InSnBi (Pnma)

The starting structure is a calculated one from the Alexandria database (agm005582666).

How was it computed?
r2SCAN: meta-GGA DFT (VASP), gave the structure
PBEsol: plane-wave DFT (VASP), relaxed for itself
MACE-MPA-0: machine-learned potential, relaxed for itself

Computing times, on virtual CPUs of a shared Intel Xeon server
Method | k-points | One run
r2SCAN (VASP) | 4×10×3 | not given
r2SCAN (GPAW) | 4×10×3 | 24 min on 8 CPUs
PBEsol (VASP) | 4×10×3 | not given
revTPSS (VASP) | 4×10×3 | not given
OFR2 (VASP) | 4×10×3 | not given
HSE06 (VASP) | 4×10×4 | not given
MACE-MPA-0 | n/a | under 1 s on 1 CPU
One run is the wall time to compute the 12-atom cell from scratch, at fixed geometry with those k-points, plus any analysis of its bands, orbitals and charges, which differs between methods. HSE06 (VASP) takes its exact exchange from every second k-point along each axis.

A machine-learned potential finds that this structure, once disturbed, distorts and gains at least 18 meV per atom. The density of states is a broadened average over interpolated bands, and can be 20% or more from the value at the Fermi level itself. The k-mesh alone can make changes of about 3% in the density of states, so its trend here is hardly resolved.

Where are the atoms?
Orthorhombic, Pnma (No. 62), with a = 9.687 Å, b = 3.273 Å, c = 11.138 Å
In 4c (0.061, 1/4, 0.8772)
Sn 4c (0.115, 1/4, 0.3335)
Bi 4c (0.303, 1/4, 0.0888)

What does the calculation predict?
Property | r2SCAN | PBEsol | MACE-MPA-0
Formation energy (eV/atom) | 0.138 | 0.032 | 0.036
Volume per atom (Å³) | 29.43 | 28.30 | 30.06
Density of states within 0.4 eV of E_F (states/eV per atom) | 0.51 | 0.48 | n/a

It has no band gap in r2SCAN. It has none in HSE06 either.

What is known of its stability?
At 0 K, MACE-MPA-0 finds a vibration that is very soft or unstable. In r2SCAN it is unstable against its elements.